Crystal record: Au2AgIn2Sn (P-4m2)

The starting structure is that of AuIn2 (Fm-3m), with 1/4 of the In replaced by Sn and 1/4 of the In replaced by Ag in one ordered arrangement.

Our DFT code relaxed the cell in r2SCAN, with our DFT code's soft PAW datasets, plane waves to 500 eV, Gaussian smearing of 0.1 eV. A copy was also relaxed with PBEsol (our DFT code).

Computing times, on virtual CPUs of a shared AMD EPYC server
Method | k-points | One run
r2SCAN (our DFT code) | 8×8×6 | 82 s on 1 CPU
PBEsol (our DFT code) | 8×8×6 | 67 s on 1 CPU
LAK (VASP) | 8×8×6 | not given
HSE06 (our DFT code) | 7×7×5 | 74 s on 4 CPUs
One run is the wall time to compute the 6-atom cell from scratch, at fixed geometry with those k-points, plus any analysis of its bands, orbitals and charges, which differs between methods.

The plasma energy is the unscreened one, from the bands' slopes on the Fermi surface, which was sampled on a fine grid of its own, and not on the k-mesh. It is not the plasmon's energy, which is shifted by transitions between bands. Among metals that have been measured, Drude fits to optical data mostly come within 10% of such values for simple and noble metals. They are up to about 40% lower for transition metals and their compounds, and lower still for strongly correlated ones. The mean over directions is a root mean square. Spin-orbit coupling can matter with Au: in tests on metals with 5d elements, it lowered the plasma energy by 5% typically and 17% at most. The product ρλ of resistivity and mean free path follows from the Fermi surface alone, which was sampled on a fine grid of its own, and not on the k-mesh. It assumes one mean free path λ for all electrons, and gives neither ρ nor λ by itself. The smaller it is, the less resistivity a thin film's or wire's surfaces add. As a guide to real films it is rough: among metals that have been measured, fits to resistivity against thickness match it for some, and are larger for most, at times tenfold. The mean over directions is a harmonic one. Spin-orbit coupling can matter with Au: in tests on W and Pt, it raised ρλ by 10 to 25%.

Tetragonal, P-4m2 (No. 115), with a = 4.644 Å, c = 6.438 Å
Ag 1d (0, 0, 1/2)
In 1c (1/2, 1/2, 1/2), 1b (1/2, 1/2, 0)
Sn 1a (0, 0, 0)
Au 2g (0, 1/2, 0.249)

Property | r2SCAN | PBEsol
Formation energy (eV/atom) | −0.161 | −0.145
Volume per atom (Å³) | 23.14 | 22.64
Drude plasma energy (mean over directions), in eV | 6.42 | 6.36
Resistivity times mean free path, ρλ (mean over directions), in 10⁻¹⁶ Ω m² | 13.0 | 12.9

It has no band gap in r2SCAN. It has none in HSE06 either. BEEF-vdW in the program VASP disagrees on the volume per atom, giving 25.21 Å³.

At 0 K, PBEsol finds no imaginary vibration in a supercell of 108 atoms.